Relaxed structures: Al2Cu

One point defect at a time was put into Al2Cu: Al vacancy; Cu vacancy. The perfect cell has 24 atoms. Its lattice was held, and the atoms relaxed.

A neutral Al vacancy in Al2Cu (I4/mcm), 24-atom cell, relaxed in r2SCAN (VASP):
{"group": "Imm2", "cell": {"a": 8.468, "b": 9.625, "c": 8.468}, "sites": [["Al", "2a", 0, 0, 0.3493], ["Al", "2a", 0, 0, 0.6692], ["Al", "2b", 0, 0.5, 0.3443], ["Al", "4c", 0.1591, 0, 0.0008], ["Al", "4c", 0.1615, 0.5, 0.9964], ["Al", "4d", 0, 0.2495, 0.1551], ["Al", "4d", 0, 0.2584, 0.8304], ["Al", "8e", 0.1584, 0.2521, 0.5024], ["Cu", "8e", 0.2448, 0.1246, 0.2505], ["Cu", "8e", 0.2481, 0.3747, 0.2503]]}

A neutral Al vacancy in Al2Cu (I4/mcm), 24-atom cell, relaxed in PBEsol (VASP):
{"group": "Imm2", "cell": {"a": 8.48, "b": 9.665, "c": 8.48}, "sites": [["Al", "2a", 0, 0, 0.3495], ["Al", "2a", 0, 0, 0.6689], ["Al", "2b", 0, 0.5, 0.3477], ["Al", "4c", 0.159, 0, 0.0009], ["Al", "4c", 0.1608, 0.5, 0.9961], ["Al", "4d", 0, 0.25, 0.1543], ["Al", "4d", 0, 0.2603, 0.8296], ["Al", "8e", 0.1581, 0.2529, 0.5024], ["Cu", "8e", 0.2441, 0.1247, 0.2508], ["Cu", "8e", 0.2483, 0.3747, 0.25]]}
